Relaxed structures: Cd2OTe

Films of Cd2OTe with (110) faces were cut to different thicknesses. Each has the bulk's composition, and bare surfaces. Indices refer to the conventional cell of the ordered crystal (I-42d). The in-plane lattice was held at the bulk's, and all atoms relaxed.

Cd2OTe (I-42d), relaxed in r2SCAN:
{"group": "I-42d", "cell": {"a": 5.797, "c": 11.326}, "sites": [["Cd", "8d", 0.1558, 0.75, 0.125], ["O", "4a", 0, 0, 0], ["Te", "4b", 0, 0, 0.5]]}

Cd2OTe (I-42d), relaxed in r2SCAN+rVV10:
{"group": "I-42d", "cell": {"a": 5.761, "c": 11.293}, "sites": [["Cd", "8d", 0.1549, 0.75, 0.125], ["O", "4a", 0, 0, 0], ["Te", "4b", 0, 0, 0.5]]}

The (110) surface of Cd2OTe (I-42d), 4.1 Å film, relaxed in r2SCAN:
8
Lattice="6.9909 -0.0218 0 -2.1641 6.6475 0 0 0 15.7899" pbc="T T F"
Te -1.997 6.481 6.148
Cd 2.23 1.097 7.469
O 2.652 3.156 7.507
Cd 4.48 4.185 7.622
Cd 5.562 0.861 8.168
Cd 1.148 4.42 8.321
O 1.57 6.48 8.283
Te -0.915 3.157 9.642

The (110) surface of Cd2OTe (I-42d), 4.1 Å film, relaxed in PBEsol:
8
Lattice="6.9236 -0.0001 0 -2.1228 6.5901 0 0 0 15.7899" pbc="T T F"
Te -1.949 6.411 6.157
Cd 2.202 1.104 7.466
O 2.626 3.156 7.461
Cd 4.461 4.157 7.63
Cd 5.522 0.862 8.16
Cd 1.141 4.399 8.324
O 1.565 6.451 8.329
Te -0.888 3.116 9.633

The (110) surface of Cd2OTe (I-42d), 4.1 Å film, relaxed in r2SCAN+rVV10:
8
Lattice="6.9623 -0.0324 0 -2.1655 6.617 0 0 0 15.7899" pbc="T T F"
Te -2.003 6.452 6.138
Cd 2.216 1.082 7.471
O 2.636 3.137 7.498
Cd 4.463 4.161 7.628
Cd 5.546 0.852 8.162
Cd 1.133 4.39 8.319
O 1.554 6.446 8.292
Te -0.921 3.143 9.652

The (110) surface of Cd2OTe (I-42d), 6.1 Å film, relaxed in r2SCAN:
12
Lattice="6.9909 -0.0218 0 -2.1641 6.6475 0 0 0 17.8282" pbc="T T F"
Te -0.025 0.1 6.173
Cd 4.335 4.184 6.994
Cd 2.307 1.002 7.404
O 2.608 3.102 7.476
Cd 5.78 0.445 8.843
Te -0.931 3.214 8.914
O 1.428 6.567 8.914
Cd 1.598 4.322 8.985
Cd 2.167 0.81 10.424
O -1.904 6.527 10.353
Cd 4.587 4.53 10.834
Te 2.311 3.306 11.656

The (110) surface of Cd2OTe (I-42d), 6.1 Å film, relaxed in PBEsol:
12
Lattice="6.9236 -0.0001 0 -2.1228 6.5901 0 0 0 17.8282" pbc="T T F"
Te -0.019 0.117 6.202
Cd 4.331 4.182 7.022
Cd 2.291 1.023 7.414
O 2.582 3.117 7.427
Cd 5.736 0.444 8.839
Te -0.89 3.17 8.914
O 1.435 6.52 8.914
Cd 1.614 4.289 8.99
Cd 2.129 0.8 10.414
O -1.897 6.472 10.401
Cd 4.548 4.48 10.806
Te 2.283 3.277 11.626

The (110) surface of Cd2OTe (I-42d), 6.1 Å film, relaxed in r2SCAN+rVV10:
12
Lattice="6.9623 -0.0324 0 -2.1655 6.617 0 0 0 17.8282" pbc="T T F"
Te 6.918 0.063 6.163
Cd 4.3 4.147 7.001
Cd 2.279 0.963 7.411
O 2.582 3.061 7.496
Cd 5.762 0.429 8.828
Te -0.935 3.201 8.914
O 1.415 6.529 8.914
Cd 1.591 4.294 9
O -1.889 6.513 10.333
Cd 2.18 0.827 10.418
Cd 4.567 4.513 10.827
Te 2.294 3.306 11.665

The (110) surface of Cd2OTe (I-42d), 8.2 Å film, relaxed in r2SCAN:
16
Lattice="6.9909 -0.0218 0 -2.1641 6.6475 0 0 0 19.8666" pbc="T T F"
Te -0.006 0.145 6.457
O 2.519 3.187 7.033
Cd 4.378 4.143 6.985
Cd 2.371 1.161 7.604
Cd 1.432 4.411 8.437
Te -1.012 3.228 9.01
O 1.404 6.562 8.958
Cd 5.807 0.352 9.051
Cd 2.311 0.363 10.816
Te 2.484 3.217 10.857
O -2.091 6.573 10.908
Cd 4.927 4.4 11.429
Cd 5.867 1.151 12.262
O -0.976 3.198 12.833
Cd 0.883 4.154 12.881
Te 3.489 0.134 13.409

The (110) surface of Cd2OTe (I-42d), 8.2 Å film, relaxed in PBEsol:
16
Lattice="6.9236 -0.0001 0 -2.1228 6.5901 0 0 0 19.8666" pbc="T T F"
Te -0.014 0.148 6.496
O 2.501 3.176 6.996
Cd 4.357 4.13 7.057
Cd 2.334 1.172 7.623
Cd 1.435 4.379 8.428
O 1.408 6.512 8.955
Cd 5.751 0.359 9.06
Te -0.97 3.189 9.054
Cd 2.289 0.359 10.807
Te 2.492 3.189 10.813
O -2.054 6.512 10.912
Cd 4.897 4.379 11.439
Cd 5.796 1.172 12.244
Cd 0.896 4.13 12.81
O -0.961 3.176 12.87
Te 3.448 0.148 13.37

The (110) surface of Cd2OTe (I-42d), 8.2 Å film, relaxed in r2SCAN+rVV10:
16
Lattice="6.9623 -0.0324 0 -2.1655 6.617 0 0 0 19.8666" pbc="T T F"
Te -0.008 0.154 6.473
O 2.499 3.172 7.018
Cd 4.363 4.115 7.009
Cd 2.364 1.159 7.623
Cd 1.408 4.388 8.414
Te -1.017 3.21 9.038
O 1.392 6.524 8.961
Cd 5.788 0.325 9.059
Cd 2.307 0.342 10.808
Te 2.464 3.193 10.828
O -2.089 6.54 10.906
Cd 4.889 4.372 11.452
Cd 5.845 1.143 12.243
O -0.982 3.188 12.849
Cd 0.882 4.131 12.857
Te 3.473 0.137 13.394
